Cubic MgMo5Se8 from first principles

This crystal was built from MgCr5Se8 (F-43m) by replacing Cr by Mo.

How was it computed?
VASP relaxed the cell in PBEsol, with PBE PAW potentials (Mg, Se, Mo_sv), a 500 eV cutoff, Gaussian smearing of 0.1 eV. That geometry also served for the hybrid HSE06 (our DFT code) and MVS (VASP). A copy was also relaxed with the machine-learned potential PET-OMat-S.

Computing times, on virtual CPUs of a shared AMD EPYC server
Method | k-points | One run
PBEsol (VASP) | 5×5×5 | not given
MVS (VASP) | 5×5×5 | not given
r2SCAN (VASP) | 5×5×5 | not given
HSE06 (our DFT code) | 5×5×5 | 56 s on 8 CPUs
PET-OMat-S | n/a | under 1 s on 1 CPU
One run is the wall time to compute the 14-atom cell from scratch, at fixed geometry with those k-points, plus any analysis of its bands, orbitals and charges, which differs between methods.

MVS is the meta-GGA “made very simple”, a forerunner of SCAN.

Where are the atoms?
{"space_group": "F-43m (No. 216)", "abc_angstrom": [10.576, 10.576, 10.576], "angles": [90, 90, 90], "sites": [["Mg", "4a", 0, 0, 0], ["Mo", "4c", 0.25, 0.25, 0.25], ["Mo", "16e", 0.1043, 0.1043, 0.6043], ["Se", "16e", 0.1243, 0.1243, 0.3757], ["Se", "16e", 0.1406, 0.1406, 0.8594]]}

Mg has 4 Se at 2.58 Å.

What is known of its stability?
At 0 K, PET-OMat-S finds no imaginary vibration at the zone centre.

What does the calculation predict?
Property | Method and value
Band gap (eV) | PBEsol gives 0.08, HSE06 gives 0.78, MVS gives 0.28
Formation energy (eV/atom) | PBEsol gives −0.290, PET-OMat-S gives −0.289
Volume per atom (Å³) | PBEsol gives 21.12, PET-OMat-S gives 21.77
Bulk modulus (GPa) | PET-OMat-S gives 101
Harmonic-mean hole mass (m_e) | HSE06 gives 2.21

The PBEsol gap is so narrow that the bands may be crossed or inverted.